Magnetic moments of EuPr2Se4 (I-42d)

The starting structure is Materials Project mp-1173369.

VASP relaxed the atoms and the lattice in PBE+U, with PBE PAW potentials (Se, Pr_3, Eu), a 520 eV cutoff, Gaussian smearing of 0.05 eV, U = 6 eV on Eu f and 4×4×4 k-points along the computed cell's own vectors. The spins are collinear and spin–orbit coupling is left out, so no moment has an orbital part. An atom's moment is the part within a sphere round it, so the atoms' moments needn't add up to the cell's. In a test, a search of spin orders like the one below ended with antiparallel spins for three in four known antiferromagnets, and with parallel ones for seven in eight ferromagnets.

Computing times, on virtual CPUs of a shared server
Method | k-points | Work | Runs | Total CPU time
PBE+U (VASP) | 4×4×4 | 1 cell of 14 atoms, relaxed | 5 | 6.9 h
A total includes any relaxation, mostly from another method's geometry, and further runs for band edges, spin states, other properties or references, whose cells and meshes can differ.

The 4f electrons of Pr are frozen in the core, as in Pr³⁺, so no computed moment includes theirs. By Hund's rules the free ion has 3.2 μB, from spin and orbit together, and a crystal's field can lower that. The PBE+U formation energy is against the pure elements, each relaxed by the same method. It includes the fitted corrections of Wang et al. (2021) that the Materials Project uses: −0.472 eV for each Se. In a test on known compounds, such values lay typically 0.05 eV per atom from measured enthalpies, and over 0.18 in one case of ten. It doesn't show whether the crystal is stable against other compounds.

Net spin moment of the 14-atom cell, without the 4f electrons of Pr: PBE+U gives 14.00 μB
Formation energy: PBE+U gives −2.217 eV/atom
Volume: PBE+U gives 26.72 Å³ per atom

In PBE+U the state given has parallel spins, and a gap at the computed k-points. Its spins started with sizes of 7 μB on Eu. The crystal was first relaxed from a start with parallel spins, and two other patterns of signs were then tried at that geometry. The first state is the one given. The nearest other had antiparallel spins that cancel, and lay within 1 meV per atom of Eu of it, above or below. So small a difference leaves the true order open. The relaxation kept the symmetry of the atoms and their starting spins. Any distortions of under 0.02 Å were then averaged out.

The crystal is tetragonal (I-42d). Its 14-atom cell in fractional coordinates:
a, b, c = 7.862, 7.862, 7.862 Å; α, β, γ = 109.43°, 109.43°, 109.55°
Se 0.9794 0.3816 0.2503
Se 0.4791 0.3813 0.2497
Se 0.7706 0.5209 0.9022
Se 0.6184 0.8687 0.5978
Se 0.1316 0.2294 0.7503
Se 0.6187 0.8684 0.0978
Se 0.2709 0.0206 0.4022
Se 0.1313 0.7291 0.7497
Pr 0.5024 0.125 0.8774
Pr 0.875 0.7524 0.3774
Pr 0.2476 0.625 0.1226
Pr 0.375 0.4976 0.6226
Eu 0.75 0.25 0.5
Eu 0 0 0

Spin moments in μB, without the 4f electrons of Pr, in the same order of atoms:
PBE+U: −0.01 −0.01 −0.01 −0.01 −0.01 −0.01 −0.01 −0.01 0.00 0.00 0.00 0.00 6.73 6.73